Relaxed structures: CeRu4Sn6

Films of CeRu4Sn6 were cut with (001) or (100) faces. Each has the bulk's composition, and bare surfaces. The in-plane lattice was held at the bulk's, and all atoms relaxed.

The (100) surface of CeRu4Sn6 (I-42m), 10.3 Å film, relaxed in r2SCAN:
33
Lattice="6.882 0 0 0 9.7968 0 0 0 22.2341" pbc="T T F"
Sn 4.665 2.037 6.473
Sn 2.217 7.76 6.473
Ru 2.367 0.724 6.656
Ru 4.515 9.073 6.656
Sn 0 0 7.461
Sn 0 4.898 7.534
Ce 3.441 4.898 7.912
Ru 4.665 0.742 8.897
Sn 2.226 1.995 8.927
Sn 4.656 7.802 8.927
Ru 2.217 9.055 8.897
Sn 5.714 2.904 9.884
Ru 1.244 4.184 9.855
Ru 5.638 5.613 9.855
Sn 1.168 6.893 9.884
Ce 0 0 11.117
Sn 3.441 0 11.117
Sn 3.441 4.898 11.117
Sn 1.168 2.904 12.35
Sn 5.714 6.893 12.35
Ru 5.638 4.184 12.379
Ru 1.244 5.613 12.379
Ru 2.217 0.742 13.337
Sn 4.656 1.995 13.307
Sn 2.226 7.802 13.307
Ru 4.665 9.055 13.337
Ce 3.441 4.898 14.322
Sn 0 4.898 14.7
Sn 0 0 14.773
Ru 4.515 0.724 15.578
Ru 2.367 9.073 15.578
Sn 2.217 2.037 15.761
Sn 4.665 7.76 15.761

The (100) surface of CeRu4Sn6 (I-42m), 10.3 Å film, relaxed in PBEsol:
33
Lattice="6.837 0 0 0 9.7499 0 0 0 22.2341" pbc="T T F"
Sn 4.681 2.059 6.515
Sn 2.156 7.691 6.515
Ru 2.383 0.736 6.689
Ru 4.454 9.014 6.689
Sn 0 0 7.468
Sn 0 4.875 7.542
Ce 3.419 4.875 7.952
Ru 4.616 0.735 8.892
Ru 2.222 9.014 8.892
Sn 2.189 1.992 8.953
Sn 4.648 7.758 8.953
Sn 5.665 2.878 9.888
Ru 1.22 4.171 9.873
Ru 5.617 5.579 9.873
Sn 1.172 6.871 9.888
Ce 0 0 11.117
Sn 3.419 0 11.117
Sn 3.419 4.875 11.117
Sn 1.172 2.878 12.346
Sn 5.665 6.871 12.346
Ru 5.617 4.171 12.361
Ru 1.22 5.579 12.361
Ru 2.222 0.735 13.342
Sn 4.648 1.992 13.281
Sn 2.189 7.758 13.281
Ru 4.616 9.014 13.342
Ce 3.419 4.875 14.282
Sn 0 4.875 14.692
Sn 0 0 14.766
Ru 4.454 0.736 15.545
Ru 2.383 9.014 15.545
Sn 2.156 2.059 15.719
Sn 4.681 7.691 15.719
